Relaxed structures: In2Ga2Se3Te

In In2Ga2Se3Te, one Ga atom in 8 (next to 1 Ga and 3 Se) was replaced by Si, Ge or Hg. All runs used one cell of 32 atoms, in which the atoms and the lattice relaxed.

In2Ga2Se3Te (P1), relaxed in r2SCAN+D3(BJ):
32
Lattice="7.4704 1.9744 6.8028 -8.4209 5.9689 0.0304 -0.9278 -7.9454 6.8388" pbc="T T T"
In -0.088 0.003 0.082
Se -7.455 3.988 1.462
Ga -3.1 1.985 2.993
Ga -0.637 -1.984 3.294
Ga -0.643 1.989 3.293
Se -4.329 -0.002 3.919
Se -4.335 3.97 3.918
Te 0.54 -3.967 4.596
Te 0.534 0.005 4.594
Te 0.528 3.977 4.593
In -3.726 -3.973 6.516
In -3.732 -0.001 6.514
In 4.678 1.975 6.481
In -3.738 3.971 6.513
In -1.021 -3.97 6.919
In -1.027 0.002 6.918
In -1.033 3.974 6.916
Se 3.299 3.959 7.55
Se -5.105 -1.988 7.584
Se 3.305 -0.013 7.551
Se -5.11 1.984 7.583
Se 0.033 -5.954 8.269
Se 0.027 -1.982 8.268
Se 0.021 1.99 8.266
Ga 4.382 -3.985 9.799
Ga -4.033 -1.988 9.831
Ga 4.376 -0.013 9.798
Ga -1.577 -1.985 10.13
Ga -1.582 1.988 10.129
Se 3.152 -5.972 10.725
Se 3.147 -2 10.723
Te -0.405 0.004 11.43

In2Ga2Se3Te (P1), relaxed in rVV10:
32
Lattice="7.3344 2.0154 6.9472 -8.3131 6.1434 0.0663 -0.9345 -8.1638 7.0254" pbc="T T T"
In -0.039 0.007 0.076
Se -7.3 4.114 1.535
Ga -3.121 2.038 3.094
Ga -0.6 -2.035 3.4
Ga -0.611 2.045 3.397
Se -4.369 -0.005 4.036
Se -4.38 4.076 4.033
Te 0.594 0.009 4.719
Te 0.583 4.09 4.716
Te -7.708 2.072 4.788
In 4.535 2.016 6.615
In -3.745 -4.082 6.691
In -3.756 -0.001 6.688
In -3.767 4.079 6.685
In -0.984 -4.076 7.099
In -0.995 0.004 7.096
In -1.006 4.085 7.093
Se 3.161 -0.027 7.727
Se 3.15 4.054 7.724
Se -5.13 -2.045 7.799
Se -5.141 2.036 7.796
Se 0.067 -6.113 8.491
Se 0.056 -2.032 8.488
Se 0.045 2.049 8.485
Ga 4.235 -4.108 10.047
Ga 4.224 -0.027 10.044
Ga -4.067 -2.045 10.116
Ga -1.556 -2.038 10.419
Ga -1.567 2.043 10.416
Se 2.987 -6.151 10.989
Se 2.976 -2.07 10.986
Te -0.362 0.007 11.738

Si substituting for Ga (next to 1 Ga and 3 Se) in In2Ga2Se3Te (P1), 1 in 8, relaxed in r2SCAN+D3(BJ):
32
Lattice="7.3906 1.9765 6.8195 -8.3493 5.9863 0.0478 -0.9318 -7.9654 6.874" pbc="T T T"
In -0.093 0 0.118
Se -7.361 4.002 1.498
Ga -3.086 1.954 2.953
Ga -0.639 -1.99 3.308
Ga -0.635 1.97 3.28
Se -4.325 0.005 3.949
Se -4.224 4.073 3.906
Te 0.535 0.003 4.623
Te 0.471 3.988 4.608
Te -7.787 2.021 4.673
In -3.696 -4.044 6.533
In -3.715 0.064 6.536
In 4.59 1.946 6.542
In -3.744 4.012 6.59
In -0.998 -4.008 6.955
In -1.018 0.032 6.956
In -1.035 3.986 6.984
Se 3.195 -0.021 7.604
Se -5.135 2.007 7.619
Se 3.196 3.958 7.551
Se -5.002 -1.996 7.716
Se 0.071 -5.98 8.314
Se -0.031 -1.984 8.32
Se 0.055 2.003 8.313
Ga 4.332 -3.955 9.788
Ga 4.288 -0.018 9.845
Si -4.065 -1.995 9.875
Ga -1.619 -1.991 10.181
Ga -1.565 2.017 10.164
Se 3.192 -6.081 10.731
Se 3.071 -2.019 10.769
Te -0.464 -0.006 11.492

Si substituting for Ga (next to 1 Ga and 3 Se) in In2Ga2Se3Te (P1), 1 in 8, relaxed in rVV10:
32
Lattice="7.3578 2.0013 6.9563 -8.3275 6.1477 0.0403 -0.9063 -8.1579 7.0156" pbc="T T T"
In -0.048 0.006 0.101
Se -7.292 4.124 1.508
Ga -3.116 2.001 3.02
Ga -0.607 -2.034 3.39
Ga -0.605 2.019 3.361
Se -4.399 -0.002 4.043
Se -4.305 4.191 3.982
Te 0.615 0.006 4.709
Te 0.553 4.089 4.684
Te -7.665 2.102 4.753
In -3.692 -4.142 6.669
In -3.727 0.06 6.67
In 4.548 1.961 6.667
In -3.754 4.111 6.708
In -0.938 -4.096 7.08
In -0.976 0.032 7.079
In -0.991 4.081 7.097
Se 3.119 4.019 7.682
Se 3.126 -0.048 7.752
Se -5.169 2.058 7.758
Se -5.033 -2.051 7.878
Se 0.139 -6.115 8.467
Se 0.027 -2.024 8.477
Se 0.105 2.055 8.46
Ga 4.297 -4.07 10.002
Si -4.077 -2.042 10.085
Ga 4.233 -0.039 10.059
Ga -1.579 -2.04 10.398
Ga -1.518 2.063 10.385
Se 3.109 -6.265 10.954
Se 2.98 -2.089 11.003
Te -0.364 -0.01 11.713

Ge substituting for Ga (next to 1 Ga and 3 Se) in In2Ga2Se3Te (P1), 1 in 8, relaxed in r2SCAN+D3(BJ):
32
Lattice="7.4392 1.9871 6.8226 -8.382 5.9869 0.0334 -0.9328 -7.9784 6.8623" pbc="T T T"
In -0.078 -0.001 0.069
Se -7.419 3.997 1.461
Ga -3.086 1.98 3.012
Ga -0.629 -1.996 3.306
Ga -0.63 1.999 3.31
Se -4.312 -0.003 3.921
Se -4.382 3.907 3.97
Te 0.539 0.002 4.607
Te -7.841 1.998 4.645
Te 0.587 3.964 4.62
In -3.727 -3.987 6.527
In -3.723 0 6.516
In 4.649 1.993 6.508
In -3.72 3.975 6.551
In -1.019 -3.974 6.943
In -1.017 -0.011 6.941
In -1.007 3.986 6.929
Se -5.158 -1.988 7.521
Se 3.292 -0.011 7.571
Se -5.08 1.98 7.619
Se 3.293 3.988 7.584
Se 0.013 -5.978 8.287
Se 0.074 -1.992 8.267
Se 0.014 1.988 8.294
Ga 4.353 -3.994 9.846
Ga 4.354 -0.01 9.828
Ge -4.124 -1.991 9.865
Ga -1.488 -1.989 10.182
Ga -1.567 1.98 10.177
Se 3.032 -5.905 10.797
Se 3.129 -2.002 10.752
Te -0.34 0.022 11.496

Ge substituting for Ga (next to 1 Ga and 3 Se) in In2Ga2Se3Te (P1), 1 in 8, relaxed in rVV10:
32
Lattice="7.3834 2.0217 6.9522 -8.3538 6.1271 0.0614 -0.9456 -8.1562 7.0256" pbc="T T T"
In -0.051 0.002 0.063
Se -7.35 4.098 1.523
Ga -3.126 2.03 3.091
Ga -0.609 -2.038 3.397
Ga -0.617 2.046 3.397
Se -4.383 0 4.026
Se -4.463 4.016 4.061
Te 0.587 0.008 4.716
Te 0.645 4.041 4.738
Te -7.754 2.055 4.786
In 4.568 2.022 6.628
In -3.757 -4.076 6.684
In -3.758 0.001 6.672
In -3.767 4.066 6.699
In -0.995 -4.06 7.101
In -0.999 -0.009 7.098
In -0.998 4.073 7.083
Se -5.218 -2.034 7.714
Se 3.189 -0.021 7.728
Se 3.189 4.067 7.73
Se -5.147 2.023 7.799
Se 0.039 -6.11 8.485
Se 0.113 -2.031 8.457
Se 0.037 2.035 8.488
Ga 4.267 -0.021 10.045
Ga 4.275 -4.101 10.059
Ge -4.162 -2.039 10.104
Ga -1.464 -2.034 10.438
Ga -1.563 2.023 10.428
Se 2.911 -6.074 11.021
Se 3.011 -2.066 10.988
Te -0.297 0.031 11.782

Hg substituting for Ga (next to 1 Ga and 3 Se) in In2Ga2Se3Te (P1), 1 in 8, relaxed in r2SCAN+D3(BJ):
32
Lattice="7.3741 2.0716 6.8441 -8.2377 5.9576 0.0433 -0.9874 -8.0226 6.8631" pbc="T T T"
In -0.063 -0.009 0.06
Se -4.071 2.028 0.798
Se -7.302 3.924 1.454
Ga -3.085 2.012 3.081
Ga -0.619 -2.019 3.312
Ga -0.61 2.007 3.336
Se -4.268 -0.024 3.921
Se -4.376 3.867 4.006
Te 0.545 -0.022 4.614
Te -7.742 1.915 4.656
Te 0.657 3.949 4.652
In -3.775 -3.958 6.546
In -3.742 -0.074 6.541
In 4.601 2.115 6.49
In -3.689 3.974 6.511
In -1.021 -0.046 6.949
In -0.974 4.008 6.936
In -1.059 -4 6.955
Se -5.196 -2.003 7.483
Se 3.291 0.073 7.573
Se -4.982 1.985 7.664
Se -0.042 -6.025 8.294
Se 0.111 -2.03 8.26
Se -0.005 1.974 8.294
Ga 4.3 0.066 9.844
Ga 4.218 -3.957 9.91
Hg -3.846 -2.015 9.898
Ga -1.356 -2.006 10.224
Ga -1.548 1.985 10.213
Se 2.919 -5.801 10.842
Se 3.078 -1.906 10.763
Te -0.296 0.033 11.514

Hg substituting for Ga (next to 1 Ga and 3 Se) in In2Ga2Se3Te (P1), 1 in 8, relaxed in rVV10:
32
Lattice="7.3505 2.1136 6.9707 -8.2338 6.0893 0.065 -1.0038 -8.1995 7.0155" pbc="T T T"
In -0.031 -0.009 0.055
Se -4.124 2.069 0.816
Se -7.249 4.013 1.51
Ga -3.121 2.057 3.156
Ga -0.596 -2.063 3.398
Ga -0.597 2.056 3.418
Se -4.336 -0.025 4.011
Se -4.451 3.95 4.102
Te 0.596 -0.017 4.718
Te -7.689 1.954 4.782
Te 0.704 4.041 4.754
In 4.557 2.155 6.613
In -3.809 -4.053 6.689
In -3.778 -0.074 6.682
In -3.729 4.058 6.658
In -1.044 -4.092 7.105
In -1.006 -0.044 7.097
In -0.961 4.094 7.083
Se -5.254 -2.049 7.648
Se 3.216 0.07 7.719
Se -5.056 2.024 7.829
Se 0.134 -2.074 8.444
Se -0.011 -6.158 8.481
Se 0.027 2.018 8.478
Ga 4.25 0.063 10.046
Ga 4.16 -4.051 10.109
Hg -3.922 -2.065 10.134
Ga -1.553 2.023 10.443
Ga -1.37 -2.046 10.458
Se 2.989 -1.954 10.98
Se 2.824 -5.934 11.066
Te -0.263 0.033 11.767
